Relaxed structures: Li4NCl

Biaxial strain was applied to Li4NCl in the (0001) plane. Positive strain is tensile. Indices refer to the conventional cell of the ordered crystal (R-3m). The atoms and the rest of the lattice relaxed, so that the only stress is the imposed one.

Li4NCl (R-3m), -2% biaxial strain in the (0001) plane, relaxed in PBEsol (VASP):
{"group": "R-3m", "cell": {"a": 3.54, "c": 19.793}, "sites": [["Cl", "3b", 0, 0, 0.5], ["Li", "6c", 0, 0, 0.0966], ["Li", "6c", 0, 0, 0.3462], ["N", "3a", 0, 0, 0]]}

Li4NCl (R-3m), -3% biaxial strain in the (0001) plane, relaxed in PBEsol (VASP):
{"group": "R-3m", "cell": {"a": 3.504, "c": 19.875}, "sites": [["Cl", "3b", 0, 0, 0.5], ["Li", "6c", 0, 0, 0.0963], ["Li", "6c", 0, 0, 0.3467], ["N", "3a", 0, 0, 0]]}

Li4NCl (R-3m), -3% biaxial strain in the (0001) plane, other dimensions held, relaxed in PBEsol (VASP):
{"group": "R-3m", "cell": {"a": 3.504, "c": 19.625}, "sites": [["Cl", "3b", 0, 0, 0.5], ["Li", "6c", 0, 0, 0.0969], ["Li", "6c", 0, 0, 0.3469], ["N", "3a", 0, 0, 0]]}
